Relaxed structures: Pt4Co2Ge3

Biaxial strain was applied to Pt4Co2Ge3 in the (001) plane. Positive strain is tensile. Indices refer to the conventional cell of the ordered crystal (Amm2). On the hexagonal axes of the simpler crystal in which Co and Pt aren't told apart, (001) is of the type {11-20}. The atoms and the rest of the lattice relaxed, so that the only stress is the imposed one.

Pt4Co2Ge3 (Amm2), -1% biaxial strain in the (001) plane, spin-polarized, relaxed in PBE (VASP):
{"group": "Amm2", "cell": {"a": 3.639, "b": 10.802, "c": 6.651}, "sites": [["Co", "4d", 0, 0.1272, 0.1329], ["Ge", "2b", 0.5, 0, 0.0073], ["Ge", "4d", 0, 0.172, 0.4902], ["Pt", "2a", 0, 0, 0.7313], ["Pt", "2b", 0.5, 0, 0.3826], ["Pt", "4e", 0.5, 0.2059, 0.8163]]}

Pt4Co2Ge3 (Amm2), -0.5% biaxial strain in the (001) plane, spin-polarized, relaxed in PBE (VASP):
{"group": "Amm2", "cell": {"a": 3.657, "b": 10.856, "c": 6.602}, "sites": [["Co", "4d", 0, 0.127, 0.1324], ["Ge", "2b", 0.5, 0, 0.0067], ["Ge", "4d", 0, 0.1723, 0.4905], ["Pt", "2a", 0, 0, 0.7313], ["Pt", "2b", 0.5, 0, 0.3832], ["Pt", "4e", 0.5, 0.2058, 0.8165]]}

Pt4Co2Ge3 (Amm2), +0.5% biaxial strain in the (001) plane, spin-polarized, relaxed in PBE (VASP):
{"group": "Amm2", "cell": {"a": 3.694, "b": 10.965, "c": 6.506}, "sites": [["Co", "4d", 0, 0.1264, 0.1315], ["Ge", "2b", 0.5, 0, 0.0051], ["Ge", "4d", 0, 0.173, 0.4914], ["Pt", "2a", 0, 0, 0.7312], ["Pt", "2b", 0.5, 0, 0.384], ["Pt", "4e", 0.5, 0.2058, 0.817]]}

Pt4Co2Ge3 (Amm2), +1% biaxial strain in the (001) plane, spin-polarized, relaxed in PBE (VASP):
{"group": "Amm2", "cell": {"a": 3.712, "b": 11.02, "c": 6.461}, "sites": [["Co", "4d", 0, 0.1261, 0.131], ["Ge", "2b", 0.5, 0, 0.0041], ["Ge", "4d", 0, 0.1734, 0.4919], ["Pt", "2a", 0, 0, 0.731], ["Pt", "2b", 0.5, 0, 0.3844], ["Pt", "4e", 0.5, 0.2059, 0.8173]]}

Pt4Co2Ge3 (Amm2), +1% biaxial strain in the (001) plane, other dimensions held, spin-polarized, relaxed in PBE (VASP):
{"group": "Amm2", "cell": {"a": 3.712, "b": 11.02, "c": 6.553}, "sites": [["Co", "4d", 0, 0.1266, 0.1312], ["Ge", "2b", 0.5, 0, 0.0038], ["Ge", "4d", 0, 0.1727, 0.4912], ["Pt", "2a", 0, 0, 0.7296], ["Pt", "2b", 0.5, 0, 0.3817], ["Pt", "4e", 0.5, 0.206, 0.8201]]}
